Relaxed structures: MgLa

In MgLa, every La atom was replaced by Sc, Y or Lu. Each began in the structure of MgLa, and the atoms and the lattice relaxed within its symmetry.

MgLa (Pm-3m), relaxed in PBEsol (VASP):
{"group": "Pm-3m", "cell": {"a": 3.908}, "sites": [["La", "1b", 0.5, 0.5, 0.5], ["Mg", "1a", 0, 0, 0]]}

MgLa (Pm-3m), relaxed in WC (GPAW):
{"group": "Pm-3m", "cell": {"a": 3.91}, "sites": [["La", "1b", 0.5, 0.5, 0.5], ["Mg", "1a", 0, 0, 0]]}

MgSc (Pm-3m), relaxed in WC (GPAW):
{"group": "Pm-3m", "cell": {"a": 3.56}, "sites": [["Mg", "1a", 0, 0, 0], ["Sc", "1b", 0.5, 0.5, 0.5]]}

MgLu (Pm-3m), relaxed in PBEsol (VASP):
{"group": "Pm-3m", "cell": {"a": 3.678}, "sites": [["Lu", "1b", 0.5, 0.5, 0.5], ["Mg", "1a", 0, 0, 0]]}

MgLu (Pm-3m), relaxed in WC (GPAW):
{"group": "Pm-3m", "cell": {"a": 3.676}, "sites": [["Lu", "1b", 0.5, 0.5, 0.5], ["Mg", "1a", 0, 0, 0]]}

MgLu (Pm-3m), held on the lattice of MgLa, relaxed in PBEsol (VASP):
{"group": "Pm-3m", "cell": {"a": 3.908}, "sites": [["Lu", "1b", 0.5, 0.5, 0.5], ["Mg", "1a", 0, 0, 0]]}

MgLu (Pm-3m), held on the lattice of MgLa, relaxed in WC (GPAW):
{"group": "Pm-3m", "cell": {"a": 3.91}, "sites": [["Lu", "1b", 0.5, 0.5, 0.5], ["Mg", "1a", 0, 0, 0]]}

MgLu (Pm-3m), held on the lattice of MgLa, relaxed in r2SCAN (GPAW):
{"group": "Pm-3m", "cell": {"a": 3.986}, "sites": [["Lu", "1b", 0.5, 0.5, 0.5], ["Mg", "1a", 0, 0, 0]]}
